Relaxed structures: CdAl2SnO6

One point defect at a time was put into CdAl2SnO6: O vacancy (next to 1 Al); Li interstitial. The perfect cell has 30 atoms. Its lattice was held, and the atoms relaxed.

A neutral Li interstitial in CdAl2SnO6 (P-3m1), 30-atom cell, relaxed in r2SCAN+D3(BJ) (VASP):
31
Lattice="0 -5.4642 0 -4.7322 2.7321 0 0 0 -13.3696" pbc="T T T"
Cd -4.617 -2.758 -13.354
Cd -1.504 -2.802 -13.277
Cd -2.997 -0.099 -12.438
O -0.017 -1.781 -11.909
O -1.267 -4.5 -11.836
O -3.102 -2.122 -11.822
Al -1.452 -4.552 -10.067
Al -4.697 0.876 -10.126
Al -3.066 -1.935 -10.049
O -3.07 -0.048 -9.955
O -1.482 -2.766 -9.841
O -4.667 2.666 -9.751
O -3.075 -1.853 -8.002
O -4.661 0.828 -7.979
O -1.553 0.88 -7.983
Sn -4.674 2.676 -7.107
Sn -3.104 -0.052 -7.011
Sn -1.527 -2.808 -6.283
O -4.475 -1.096 -5.868
O -1.513 -0.729 -5.871
O -3.34 1.66 -5.815
O -1.595 -2.915 -3.893
Li -1.508 -0.846 -3.947
O -4.656 -2.636 -3.585
O -3.304 0.071 -3.49
Al -3.205 -3.544 -3.402
Al -0.107 -3.68 -3.288
Al -3.074 0.006 -1.688
O -3.045 1.754 -1.567
O -4.638 -0.787 -1.484
O -1.764 -0.802 -0.974

A neutral Li interstitial in CdAl2SnO6 (P-3m1), 30-atom cell, relaxed in rev-vdW-DF2 (VASP):
31
Lattice="0 -5.5287 0 -4.788 2.7643 0 0 0 -13.3368" pbc="T T T"
Cd -1.523 -2.83 -13.264
Cd -3.029 -0.1 -12.407
O -0.01 -1.801 -11.892
O -1.284 -4.553 -11.822
O -3.144 -2.143 -11.809
Al -4.753 0.891 -10.096
Al -1.469 -4.599 -10.042
Al -3.103 -1.955 -10.025
O -3.106 -0.046 -9.913
O -1.501 -2.793 -9.812
O -4.723 2.703 -9.713
O -3.103 -1.877 -7.959
O -1.574 -4.619 -7.944
O -4.72 0.84 -7.945
Sn -4.733 2.714 -7.061
Sn -3.142 -0.046 -6.966
Sn -1.547 -2.831 -6.302
O -4.538 -1.095 -5.824
O -1.533 -0.744 -5.837
O -3.372 1.693 -5.769
O -1.608 -2.954 -3.894
Li -1.521 -0.884 -3.884
O -4.708 -2.68 -3.586
O -3.34 0.062 -3.502
Al -3.241 -3.598 -3.436
Al -0.1 -3.737 -3.317
Al -3.12 0.006 -1.685
O -3.084 1.769 -1.572
O -4.694 -0.803 -1.489
O -1.781 -0.818 -0.999
Cd -4.676 -2.792 -0.013
